Crystal record: Nd2Fe12As4P3 (P-6)

The starting structure is that of Dy2Rh12As7 (P3), with Dy replaced by Nd, Rh replaced by Fe, and the As on one of its sites replaced by P.

Method
VASP relaxed the atoms and the lattice in PBE, with PBE PAW potentials (P, Fe_pv, As, Nd_3), a 520 eV cutoff, Gaussian smearing of 0.1 eV and 3×3×7 k-points along the computed cell's own vectors. The spins are collinear and spin–orbit coupling is left out, so no moment has an orbital part. An atom's moment is the part within a sphere round it, so the atoms' moments needn't add up to the cell's. In a test, such moments on V to Ni lay typically 0.2 to 0.4 μB from measured ordered moments. In a test, a search of spin orders like the one below ended with antiparallel spins for three in four known antiferromagnets, and with parallel ones for seven in eight ferromagnets.

Computing times, on virtual CPUs of a shared Intel Xeon server
Method | k-points | Work | Runs | Total CPU time
PBE (VASP) | 3×3×7 | 1 cell of 21 atoms, relaxed | 5 | 23 h
A total includes any relaxation, mostly from another method's geometry, and further runs for band edges, spin states, other properties or references, whose cells and meshes can differ.

The atoms moved far, or the cell changed much in shape, as it relaxed. So its bonds may not be those of the starting structure. The 4f electrons of Nd are frozen in the core, as in Nd³⁺, so no computed moment includes theirs. By Hund's rules the free ion has 3.27 μB, from spin and orbit together, and a crystal's field can lower that. The PBE formation energy is against the pure elements, each relaxed by the same method, and has no fitted corrections. In a test on known compounds, such values lay typically 0.05 eV per atom from measured enthalpies, and over 0.18 in one case of ten. It doesn't show whether the crystal is stable against other compounds.

Structure
The crystal is hexagonal, P-6 (No. 174), with a = 9.318 Å, c = 3.728 Å. These and the sites are of the conventional cell, and the computed one has 21 atoms.

Element | Site | Position | Spin moment in PBE, without the 4f electrons of Nd (μB)
P | 3j | 0.2637, 0.0384, 0 | −0.02
Fe | 3k | 0.0915, 0.3774, 1/2 | 0.61
Fe | 3j | 0.2329, 0.2757, 0 | 1.28
Fe | 3k | 0.3830, 0.2036, 1/2 | 0.97
Fe | 3j | 0.5371, 0.1104, 0 | −1.98
As | 1f | 2/3, 1/3, 1/2 | −0.01
As | 3k | 0.0725, 0.6234, 1/2 | −0.02
Nd | 1b | 0, 0, 1/2 | −0.05
Nd | 1c | 1/3, 2/3, 0 | −0.02

Results
Net spin moment of the 21-atom cell, without the 4f electrons of Nd: PBE gives 2.52 μB
Formation energy: PBE gives −0.466 eV/atom
Volume: PBE gives 13.35 Å³ per atom

In PBE the state given has antiparallel spins that don't cancel, and no gap or one of under 0.1 eV. Its spins started with sizes of 3 μB on Fe. The crystal was first relaxed from a start with parallel spins, and one other pattern of signs was then tried at that geometry. The first state is the one given. The other had antiparallel spins that don't cancel, with a net moment of 1.59 μB for this cell, and lay 39 meV per atom of Fe above it. An order that wasn't tried may lie lower. The relaxation kept the symmetry of the atoms and their starting spins. Any distortions of under 0.02 Å were then averaged out. The crystal started in the space group P3 and ended in P-6.